Relaxed structures: Cd5Se3Te2

In Cd5Se3Te2, one Cd atom in 15 (site 3 of 3) was replaced by Ag or In. All runs used one cell of 30 atoms, in which the atoms and the lattice relaxed.

Cd5Se3Te2 (I-4m2), relaxed in r2SCAN (our DFT code):
{"group": "I-4m2", "cell": {"a": 4.467, "c": 31.378}, "sites": [["Cd", "2a", 0, 0, 0], ["Cd", "4e", 0, 0, 0.2028], ["Cd", "4e", 0, 0, 0.4061], ["Se", "2d", 0, 0.5, 0.75], ["Se", "4f", 0, 0.5, 0.5468], ["Te", "4f", 0, 0.5, 0.1483]]}

Cd5Se3Te2 (started in I-4m2), relaxed in N12 (VASP):
{"group": "F222", "cell": {"a": 6.281, "b": 6.283, "c": 31.277}, "sites": [["Cd", "4b", 0, 0, 0.5], ["Cd", "8g", 0, 0, 0.0943], ["Cd", "8g", 0, 0, 0.2974], ["Se", "4d", 0.25, 0.25, 0.75], ["Se", "8h", 0.25, 0.25, 0.547], ["Te", "8h", 0.25, 0.25, 0.1484]]}

Ag substituting for Cd (site 3 of 3) in Cd5Se3Te2 (I-4m2), 1 in 15, relaxed in r2SCAN (our DFT code):
30
Lattice="4.3973 4.4539 0 8.7966 -4.4558 0 -2.1987 -2.2269 -15.8642" pbc="T T T"
Se 0.004 -2.226 -14.367
Se 4.395 -2.229 -14.367
Se 8.796 -2.229 -14.368
Cd 4.387 -4.457 -12.883
Cd 0.012 0.001 -12.883
Cd 4.398 -0.001 -12.883
Te 6.598 -4.455 -11.157
Te 2.204 0.004 -11.135
Te 6.592 -0.006 -11.135
Cd 2.199 -2.228 -9.407
Cd 6.565 -2.242 -9.417
Cd 2.231 2.241 -9.417
Se 4.39 -2.227 -7.908
Se 8.796 -2.229 -7.926
Se 4.406 2.226 -7.908
Cd 0.045 -0.014 -6.465
Ag 4.398 -0.001 -6.468
Cd 8.751 0.012 -6.465
Te 2.267 -0.003 -4.713
Te 6.529 0.002 -4.713
Te 10.995 -0.002 -4.714
Cd 6.598 -2.214 -2.999
Cd 2.198 2.213 -2.999
Cd 6.597 2.226 -2.999
Se 4.4 -2.234 -1.479
Se 8.796 -2.229 -1.484
Se 4.396 2.233 -1.479
Cd 8.798 -4.453 -0.004
Cd 4.398 -0.001 -0.014
Cd 8.794 -0.005 -0.004

Ag substituting for Cd (site 3 of 3) in Cd5Se3Te2 (I-4m2), 1 in 15, relaxed in PBEsol (our DFT code) (doubtful: it relaxed to a cell whose proportions differ from the given one's by over 8%):
30
Lattice="4.36 4.404 0 8.72 -4.4041 0 -2.18 -2.202 -15.7204" pbc="T T T"
Se 0.003 -2.201 -14.235
Se 4.357 -2.203 -14.235
Se 8.72 -2.202 -14.235
Cd 4.349 -4.405 -12.76
Cd 0.011 0.001 -12.76
Cd 4.36 0 -12.76
Te 6.54 -4.404 -11.051
Te 2.184 0.005 -11.03
Te 6.536 -0.005 -11.03
Cd 2.18 -2.202 -9.317
Cd 6.509 -2.216 -9.325
Cd 2.211 2.216 -9.325
Se 8.72 -2.202 -7.852
Se 4.351 -2.187 -7.828
Se 4.369 2.187 -7.828
Cd 0.044 -0.015 -6.395
Ag 4.36 0 -6.419
Cd 8.676 0.015 -6.395
Te 2.26 -0.005 -4.687
Te 6.46 0.005 -4.687
Te 10.9 0 -4.674
Cd 6.542 -2.182 -2.979
Cd 2.178 2.182 -2.979
Cd 6.54 2.202 -2.982
Se 4.361 -2.207 -1.476
Se 8.72 -2.202 -1.477
Se 4.359 2.207 -1.476
Cd 0.001 0.001 -0.006
Cd 4.36 0 -0.015
Cd 8.719 -0.001 -0.006

Ag substituting for Cd (site 3 of 3) in Cd5Se3Te2 (I-4m2), 1 in 15, relaxed in N12 (VASP):
30
Lattice="4.3797 4.426 0 8.7626 -4.4293 0 -2.1898 -2.213 -15.7884" pbc="T T T"
Se 0.005 -2.212 -14.293
Se 4.377 -2.216 -14.293
Se 8.762 -2.216 -14.298
Cd 4.371 -4.432 -12.811
Cd 0.011 0.004 -12.811
Cd 4.381 -0.001 -12.808
Te 6.572 -4.429 -11.103
Te 2.195 0.005 -11.08
Te 6.567 -0.007 -11.08
Cd 2.191 -2.214 -9.364
Cd 6.537 -2.231 -9.374
Cd 2.224 2.229 -9.374
Se 4.373 -2.209 -7.869
Se 8.762 -2.216 -7.892
Se 4.389 2.207 -7.869
Cd 0.041 -0.013 -6.426
Ag 4.381 -0.001 -6.437
Cd 8.72 0.011 -6.426
Te 2.26 -0.002 -4.701
Te 6.501 0 -4.701
Te 10.952 -0.003 -4.692
Cd 6.573 -2.198 -2.991
Cd 2.188 2.195 -2.991
Cd 6.571 2.212 -3
Se 4.381 -2.22 -1.481
Se 8.762 -2.216 -1.48
Se 4.38 2.217 -1.481
Cd 0.005 0.001 -0.002
Cd 4.381 -0.001 -0.012
Cd 8.757 -0.003 -0.002

Ag substituting for Cd (site 3 of 3) in Cd5Se3Te2 (I-4m2), 1 in 15, relaxed in HSE06 (our DFT code):
30
Lattice="4.3722 4.4793 0 8.7448 -4.4797 0 -2.1861 -2.2396 -15.9483" pbc="T T T"
Se 0.004 -2.238 -14.432
Se 4.369 -2.242 -14.432
Se 8.745 -2.24 -14.434
Cd 4.372 0 -12.951
Cd 4.359 -4.482 -12.949
Cd 0.013 0.003 -12.949
Te 6.559 -4.48 -11.212
Te 2.193 0.004 -11.188
Te 6.552 -0.004 -11.188
Cd 6.521 -2.255 -9.489
Cd 2.186 -2.24 -9.476
Cd 2.224 2.255 -9.489
Se 8.745 -2.24 -7.971
Se 4.364 -2.246 -7.949
Se 4.381 2.246 -7.949
Cd 0.046 -0.011 -6.534
Ag 4.372 0 -6.508
Cd 8.699 0.011 -6.534
Te 2.252 -0.001 -4.718
Te 6.493 0.001 -4.718
Te 10.931 0 -4.731
Cd 6.554 -2.233 -3.015
Cd 2.19 2.233 -3.015
Cd 6.558 2.24 -3.011
Se 4.373 -2.247 -1.477
Se 8.745 -2.24 -1.488
Se 4.372 2.247 -1.477
Cd 8.747 -4.474 -0.003
Cd 4.372 0 -0.011
Cd 8.743 -0.006 -0.003

In substituting for Cd (site 3 of 3) in Cd5Se3Te2 (I-4m2), 1 in 15, relaxed in r2SCAN (our DFT code):
30
Lattice="4.4613 4.5054 0 8.9297 -4.5126 0 -2.2307 -2.2527 -15.725" pbc="T T T"
Cd 6.702 -6.757 -15.716
Cd 2.233 -2.255 -15.719
Cd 6.694 -2.266 -15.716
Se 0.005 -2.253 -14.245
Se 4.461 -2.257 -14.245
Se 8.929 -2.259 -14.247
Cd 4.453 -4.511 -12.79
Cd 0.013 0 -12.79
Cd 4.464 -0.002 -12.793
Te 6.698 -4.511 -11.089
Te 2.241 0.012 -11.06
Te 6.687 -0.017 -11.06
Cd 2.233 -2.255 -9.398
Cd 6.706 -2.28 -9.381
Cd 11.151 -2.237 -9.381
Se 4.462 -2.349 -7.882
Se 8.929 -2.259 -7.878
Se 4.465 2.344 -7.882
In 4.464 -0.002 -6.468
Cd 8.929 -4.457 -6.371
Cd 8.928 -0.061 -6.371
Te 2.233 0 -4.625
Te 6.694 -0.005 -4.625
Te 11.159 -0.006 -4.645
Cd 6.69 -2.277 -2.924
Cd 11.167 -2.241 -2.924
Cd 6.694 2.25 -2.906
Se 8.929 -2.259 -1.452
Se 4.467 -2.26 -1.441
Se 4.46 2.255 -1.441

In substituting for Cd (site 3 of 3) in Cd5Se3Te2 (I-4m2), 1 in 15, relaxed in PBEsol (our DFT code) (doubtful: it relaxed to a cell whose proportions differ from the given one's by over 8%):
30
Lattice="4.4175 4.4566 0 8.8469 -4.4685 0 -2.2088 -2.2283 -15.609" pbc="T T T"
Cd 6.641 -6.688 -15.6
Cd 2.213 -2.232 -15.6
Cd 6.632 -2.245 -15.6
Se 0.004 -2.23 -14.137
Se 4.421 -2.235 -14.137
Se 8.845 -2.238 -14.139
Cd 4.417 -4.465 -12.691
Cd 0.009 0.001 -12.691
Cd 4.421 -0.004 -12.693
Te 6.636 -4.466 -11
Te 2.217 0.009 -10.979
Te 6.626 -0.017 -10.979
Cd 6.645 -2.252 -9.314
Cd 2.213 -2.232 -9.33
Cd 11.045 -2.224 -9.314
Se 4.422 -2.31 -7.824
Se 8.845 -2.238 -7.822
Se 4.421 2.302 -7.824
In 4.421 -0.004 -6.395
Cd 8.842 -4.419 -6.331
Cd 8.848 -0.057 -6.331
Te 2.199 0 -4.59
Te 6.644 -0.008 -4.59
Te 11.054 -0.01 -4.618
Cd 6.627 -2.259 -2.906
Cd 11.063 -2.217 -2.906
Cd 6.63 2.224 -2.886
Se 4.427 -2.237 -1.435
Se 8.845 -2.238 -1.448
Se 4.416 2.229 -1.435

In substituting for Cd (site 3 of 3) in Cd5Se3Te2 (I-4m2), 1 in 15, relaxed in N12 (VASP):
30
Lattice="4.4419 4.473 0 8.891 -4.4803 0 -2.2209 -2.2365 -15.6978" pbc="T T T"
Cd 6.672 -6.709 -15.688
Cd 2.223 -2.239 -15.687
Cd 6.666 -2.249 -15.688
Se 0.003 -2.237 -14.217
Se 4.444 -2.24 -14.217
Se 8.89 -2.243 -14.219
Cd 4.441 -4.478 -12.755
Cd 0.006 0.001 -12.755
Cd 4.444 -0.002 -12.757
Te 6.669 -4.479 -11.058
Te 2.226 0.008 -11.043
Te 6.662 -0.013 -11.043
Cd 6.68 -2.254 -9.369
Cd 2.223 -2.239 -9.387
Cd 11.099 -2.231 -9.369
Se 4.445 -2.299 -7.865
Se 8.89 -2.243 -7.864
Se 4.444 2.294 -7.865
Cd 8.883 -4.438 -6.364
In 4.444 -0.002 -6.417
Cd 8.896 -0.047 -6.364
Te 2.211 -0.001 -4.624
Te 6.677 -0.004 -4.624
Te 11.111 -0.006 -4.647
Cd 6.661 -2.263 -2.929
Cd 11.118 -2.223 -2.929
Cd 6.665 2.234 -2.907
Se 8.89 -2.243 -1.461
Se 4.449 -2.242 -1.45
Se 4.44 2.237 -1.45

In substituting for Cd (site 3 of 3) in Cd5Se3Te2 (I-4m2), 1 in 15, relaxed in HSE06 (our DFT code):
30
Lattice="4.4667 4.505 0 8.9388 -4.5105 0 -2.2333 -2.2525 -15.7834" pbc="T T T"
Cd 6.708 -6.756 -15.774
Cd 2.235 -2.254 -15.775
Cd 6.701 -2.263 -15.774
Se 0.004 -2.254 -14.295
Se 4.466 -2.255 -14.295
Se 8.938 -2.257 -14.297
Cd 4.461 -4.509 -12.83
Cd 0.009 0 -12.83
Cd 4.468 -0.002 -12.831
Te 6.705 -4.51 -11.124
Te 2.24 0.01 -11.101
Te 6.697 -0.013 -11.101
Cd 2.235 -2.254 -9.433
Cd 6.715 -2.275 -9.417
Cd 11.161 -2.24 -9.417
Se 4.468 -2.33 -7.907
Se 8.938 -2.257 -7.907
Se 4.469 2.326 -7.907
In 4.468 -0.002 -6.471
Cd 8.934 -4.461 -6.4
Cd 8.941 -0.053 -6.4
Te 11.171 -0.005 -4.668
Te 2.232 0 -4.648
Te 6.705 -0.004 -4.648
Cd 6.698 -2.277 -2.941
Cd 11.178 -2.237 -2.941
Cd 6.702 2.251 -2.921
Se 4.472 -2.258 -1.454
Se 8.938 -2.257 -1.464
Se 4.465 2.254 -1.454
